Relaxed structures: BaCaPt3O8

In BaCaPt3O8, every Ba atom was replaced by Mg, Sr or Pb. Each began in the structure of BaCaPt3O8, and the atoms and the lattice relaxed within its symmetry.

SrCaPt3O8 (R3m), relaxed in LDA (VASP):
{"group": "R3m", "cell": {"a": 6.251, "c": 15.337}, "sites": [["Ca", "3a", 0, 0, 0.144], ["O", "3a", 0, 0, 0.3943], ["O", "3a", 0, 0, 0.607], ["O", "9b", 0.0291, 0.5146, 0.4017], ["O", "9b", 0.1897, 0.3794, 0.9304], ["Pt", "9b", 0.001, 0.5005, 0.0005], ["Sr", "3a", 0, 0, 0.8568]]}
